Cs2NaLiZn2Se4 (C222)

Cs2NaLiZn2Se4 was derived from KLiZnTe2 (I-4m2) by replacing 50% of the Li by Na in an ordered pattern, then replacing Te by Se, then replacing K by Cs.

How was it computed?
The geometry is from HSE06 (our DFT code, 420 eV cutoff) under symmetry constraints. Single-point runs followed with G0W0@PBEsol (VASP).

Computing times, on virtual CPUs of a shared AMD EPYC server
Method | k-points | One run
HSE06 (our DFT code) | 6×6×6 | 74 s on 8 CPUs
r2SCAN (our DFT code) | 6×6×6 | 2.9 min on 1 CPU
r2SCAN+SOC (our DFT code) | 6×6×6 | 3 min on 4 CPUs
LC-ωPBE (our DFT code) | 3×3×3 | 68 s on 2 CPUs
G0W0@PBEsol (VASP) | 2×3×3 | not given
evGW0@PBEsol (VASP) | 2×2×2 | not given
One run is the wall time to compute the 10-atom cell from scratch, at fixed geometry with those k-points, plus any analysis of its bands, orbitals and charges, which differs between methods. Semilocal runs correct the energies, forces and stresses of LC-ωPBE (our DFT code) for a coarse k-mesh, and a single run's time leaves them out.

The G0W0@PBEsol gap is rough, as its basis and k-mesh aren't fully converged.

Where are the atoms?
The crystal is orthorhombic (C222). Its primitive cell in JSON:
{"lattice_angstrom": [[-4.3287, 4.3287, 0.0], [-4.3296, -4.3296, 0.0], [2.1648, 2.1648, 7.3795]], "species": ["Na", "Li", "Cs", "Cs", "Zn", "Zn", "Se", "Se", "Se", "Se"], "fractional": [[0.75, 0.0, 0.5], [0.25, 0.5, 0.5], [0.9988, 0.0, 0.0], [0.5012, 0.5, 0.0], [0.75, 0.5, 0.5], [0.25, 0.0, 0.5], [0.013, 0.3594, 0.693], [0.487, 0.8336, 0.693], [0.487, 0.1664, 0.307], [0.013, 0.6406, 0.307]]}

What does the calculation predict?
Band gap (eV): HSE06 gives 2.68, G0W0@PBEsol gives 2.91
Formation energy (eV/atom): HSE06 gives −1.144
Volume per atom (Å³): HSE06 gives 27.66

In HSE06 the gap is direct. The self-consistent evGW0@PBEsol in the program VASP gives a band gap of 3.08 eV. LC-ωPBE typically makes a semiconductor's gap 4.5 eV too wide. The hybrid LC-ωPBE in our DFT code disagrees on the band gap, giving 7.47 eV. vdW-DF2 typically makes a semiconductor's gap 1.0 eV too narrow. VdW-DF2 in the program VASP disagrees on the band gap, giving 1.26 eV.

What is known of its stability?
At 0 K, PBEsol in our DFT code finds no imaginary vibration at the zone centre.